Relaxed structures: In3AlN4

In In3AlN4, every Al atom was replaced by B, Sc or Ga. Each began in the structure of In3AlN4, and the atoms and the lattice relaxed within its symmetry.

In3AlN4 (P3m1), relaxed in LAK (VASP):
{"group": "P3m1", "cell": {"a": 3.468, "c": 11.322}, "sites": [["Al", "1a", 0, 0, 0.745], ["In", "1a", 0, 0, 0.2495], ["In", "1c", "2/3", "1/3", 0.5114], ["In", "1c", "2/3", "1/3", 0.9872], ["N", "1a", 0, 0, 0.0568], ["N", "1a", 0, 0, 0.58], ["N", "1c", "2/3", "1/3", 0.3187], ["N", "1c", "2/3", "1/3", 0.7913]]}

In3AlN4 (P3m1), relaxed in LDA (SIESTA):
{"group": "P3m1", "cell": {"a": 3.412, "c": 11.15}, "sites": [["Al", "1a", 0, 0, 0.7468], ["In", "1a", 0, 0, 0.2491], ["In", "1c", "2/3", "1/3", 0.5111], ["In", "1c", "2/3", "1/3", 0.9865], ["N", "1a", 0, 0, 0.0566], ["N", "1a", 0, 0, 0.5799], ["N", "1c", "2/3", "1/3", 0.3187], ["N", "1c", "2/3", "1/3", 0.7914]]}

In3BN4 (P3m1), unstable to distortion according to a learned potential, relaxed in r2SCAN (our DFT code):
{"group": "P3m1", "cell": {"a": 3.353, "c": 10.922}, "sites": [["B", "1a", 0, 0, 0.7307], ["In", "1a", 0, 0, 0.2489], ["In", "1c", "2/3", "1/3", 0.5225], ["In", "1c", "2/3", "1/3", 0.9754], ["N", "1a", 0, 0, 0.0557], ["N", "1a", 0, 0, 0.598], ["N", "1c", "2/3", "1/3", 0.3292], ["N", "1c", "2/3", "1/3", 0.7795]]}

In3BN4 (P3m1), unstable to distortion according to a learned potential, relaxed in LAK (VASP):
{"group": "P3m1", "cell": {"a": 3.409, "c": 10.983}, "sites": [["B", "1a", 0, 0, 0.7293], ["In", "1a", 0, 0, 0.25], ["In", "1c", "2/3", "1/3", 0.5239], ["In", "1c", "2/3", "1/3", 0.9761], ["N", "1a", 0, 0, 0.0553], ["N", "1a", 0, 0, 0.5971], ["N", "1c", "2/3", "1/3", 0.3291], ["N", "1c", "2/3", "1/3", 0.7792]]}

In3BN4 (P3m1), unstable to distortion according to a learned potential, relaxed in LDA (SIESTA):
{"group": "P3m1", "cell": {"a": 3.312, "c": 10.943}, "sites": [["B", "1a", 0, 0, 0.7328], ["In", "1a", 0, 0, 0.2479], ["In", "1c", "2/3", "1/3", 0.5209], ["In", "1c", "2/3", "1/3", 0.9745], ["N", "1a", 0, 0, 0.0562], ["N", "1a", 0, 0, 0.5988], ["N", "1c", "2/3", "1/3", 0.3294], ["N", "1c", "2/3", "1/3", 0.7796]]}

In3ScN4 (P3m1), relaxed in r2SCAN (our DFT code):
{"group": "P3m1", "cell": {"a": 3.544, "c": 11.228}, "sites": [["In", "1a", 0, 0, 0.2504], ["In", "1c", "2/3", "1/3", 0.5049], ["In", "1c", "2/3", "1/3", 0.9957], ["N", "1a", 0, 0, 0.0566], ["N", "1a", 0, 0, 0.5665], ["N", "1c", "2/3", "1/3", 0.3111], ["N", "1c", "2/3", "1/3", 0.8018], ["Sc", "1a", 0, 0, 0.753]]}

In3ScN4 (P3m1), relaxed in LAK (VASP):
{"group": "P3m1", "cell": {"a": 3.583, "c": 11.393}, "sites": [["In", "1a", 0, 0, 0.2503], ["In", "1c", "2/3", "1/3", 0.5046], ["In", "1c", "2/3", "1/3", 0.9959], ["N", "1a", 0, 0, 0.0573], ["N", "1a", 0, 0, 0.5661], ["N", "1c", "2/3", "1/3", 0.3113], ["N", "1c", "2/3", "1/3", 0.8024], ["Sc", "1a", 0, 0, 0.752]]}

In3ScN4 (P3m1), relaxed in LDA (SIESTA):
{"group": "P3m1", "cell": {"a": 3.523, "c": 11.133}, "sites": [["In", "1a", 0, 0, 0.2504], ["In", "1c", "2/3", "1/3", 0.5065], ["In", "1c", "2/3", "1/3", 0.9941], ["N", "1a", 0, 0, 0.0556], ["N", "1a", 0, 0, 0.5682], ["N", "1c", "2/3", "1/3", 0.3116], ["N", "1c", "2/3", "1/3", 0.7996], ["Sc", "1a", 0, 0, 0.7538]]}

In3GaN4 (P3m1), relaxed in LAK (VASP):
{"group": "P3m1", "cell": {"a": 3.499, "c": 11.37}, "sites": [["Ga", "1a", 0, 0, 0.7462], ["In", "1a", 0, 0, 0.2497], ["In", "1c", "2/3", "1/3", 0.5096], ["In", "1c", "2/3", "1/3", 0.9897], ["N", "1a", 0, 0, 0.0572], ["N", "1a", 0, 0, 0.5748], ["N", "1c", "2/3", "1/3", 0.3171], ["N", "1c", "2/3", "1/3", 0.7957]]}

In3GaN4 (P3m1), relaxed in LDA (SIESTA):
{"group": "P3m1", "cell": {"a": 3.437, "c": 11.2}, "sites": [["Ga", "1a", 0, 0, 0.747], ["In", "1a", 0, 0, 0.2492], ["In", "1c", "2/3", "1/3", 0.509], ["In", "1c", "2/3", "1/3", 0.9893], ["N", "1a", 0, 0, 0.0575], ["N", "1a", 0, 0, 0.5753], ["N", "1c", "2/3", "1/3", 0.3172], ["N", "1c", "2/3", "1/3", 0.7956]]}

In3ScN4 (P3m1), held on the lattice of In3AlN4, relaxed in r2SCAN (our DFT code):
{"group": "P3m1", "cell": {"a": 3.43, "c": 11.207}, "sites": [["In", "1a", 0, 0, 0.2486], ["In", "1c", "2/3", "1/3", 0.5028], ["In", "1c", "2/3", "1/3", 0.9941], ["N", "1a", 0, 0, 0.0587], ["N", "1a", 0, 0, 0.5679], ["N", "1c", "2/3", "1/3", 0.3128], ["N", "1c", "2/3", "1/3", 0.8038], ["Sc", "1a", 0, 0, 0.7514]]}

In3ScN4 (P3m1), held on the lattice of In3AlN4, relaxed in LAK (VASP):
{"group": "P3m1", "cell": {"a": 3.467, "c": 11.323}, "sites": [["In", "1a", 0, 0, 0.2489], ["In", "1c", "2/3", "1/3", 0.5028], ["In", "1c", "2/3", "1/3", 0.9946], ["N", "1a", 0, 0, 0.0589], ["N", "1a", 0, 0, 0.5672], ["N", "1c", "2/3", "1/3", 0.3128], ["N", "1c", "2/3", "1/3", 0.804], ["Sc", "1a", 0, 0, 0.7507]]}

In3ScN4 (P3m1), held on the lattice of In3AlN4, relaxed in LDA (SIESTA):
{"group": "P3m1", "cell": {"a": 3.412, "c": 11.152}, "sites": [["In", "1a", 0, 0, 0.2483], ["In", "1c", "2/3", "1/3", 0.5038], ["In", "1c", "2/3", "1/3", 0.9926], ["N", "1a", 0, 0, 0.0581], ["N", "1a", 0, 0, 0.5695], ["N", "1c", "2/3", "1/3", 0.3134], ["N", "1c", "2/3", "1/3", 0.8022], ["Sc", "1a", 0, 0, 0.7519]]}
